Trigonal Cd2YPO6 from first principles

Cd2YPO6 was derived from Mg2YBiO6 (R3) by replacing Mg by Cd, then replacing Bi by P.

The geometry is from r2SCAN (our DFT code, 500 eV cutoff) under symmetry constraints. Single-point runs followed with G0W0@r2SCAN (VASP). Values from PBEsol (our DFT code) follow a separate relaxation.

Computing times, on virtual CPUs of a shared AMD EPYC server
Method | k-points | One run
r2SCAN (our DFT code) | 6×6×6 | 40 s on 1 CPU
PBEsol (our DFT code) | 6×6×6 | 31 s on 1 CPU
r2SCAN (our DFT code, second run) | 6×6×6 | 21 s on 1 CPU
HSE06 (our DFT code) | 3×3×3 | 24 s on 1 CPU
M05-2X (VASP) | 3×3×3 | not given
G0W0@r2SCAN (VASP) | 3×3×3 | not given
QSGW (VASP) | 2×2×2 | not given
G0W0+BSE (VASP) | 6×6×6 | not given
One run is the wall time to compute the 10-atom cell from scratch, at fixed geometry with those k-points, plus any analysis of its bands, orbitals and charges, which differs between methods. The time of a method with +BSE in its name includes its semilocal bands and screening, but not the run whose gap it borrows.

The G0W0@r2SCAN gap is rough, as its basis and k-mesh aren't fully converged. The formation energy's elemental references include orthorhombic P.

Property | Method and value
Band gap (eV) | r2SCAN gives 2.59, G0W0@r2SCAN gives 3.67, PBEsol gives 2.03
Formation energy (eV/atom) | r2SCAN gives −2.186, PBEsol gives −2.051
Volume per atom (Å³) | r2SCAN gives 11.20, PBEsol gives 11.12
Mean static permittivity | r2SCAN gives 27.9, PBEsol gives 32.1

In r2SCAN the gap is direct; the valence edge is mainly O p; the conduction edge is mainly Cd s and O s. QSGW tends to overestimate gaps. The self-consistent QSGW in the program VASP gives a band gap of 4.58 eV. M05-2X typically makes a semiconductor's gap 2.1 eV too wide. The hybrid M05-2X in the program VASP disagrees on the band gap, giving 7.15 eV. Excitons were added by the Bethe-Salpeter equation (G0W0+BSE, in VASP), on r2SCAN bands moved rigidly to the gap of G0W0@r2SCAN. The equation's k-mesh and limited bands can put its refractive index 5% off, or 10% near the absorption edge. Too narrow a borrowed gap puts the excitons too low by as much, and an index too high. In G0W0+BSE, the mean refractive index at 589 nm is 2.09.

At 0 K, r2SCAN finds no imaginary vibration at the zone centre, though the machine-learned potential MACE-MPA-0 finds a vibration that is very soft or unstable.

The crystal is trigonal (R-3). Its primitive cell in extended XYZ format, in Å:
10
Lattice="2.7032 1.5607 4.4258 -2.7032 1.5607 4.4258 0 -3.1213 4.4258" pbc="T T T"
O -0.888 1.093 5.812
O 1.391 0.222 5.812
O -0.503 -1.316 5.812
O 0.888 -1.093 7.813
O -1.391 -0.222 7.813
O 0.503 1.316 7.813
Cd 0 0 10.041
Cd 0 0 3.584
Y 0 0 0.174
P 0 0 6.813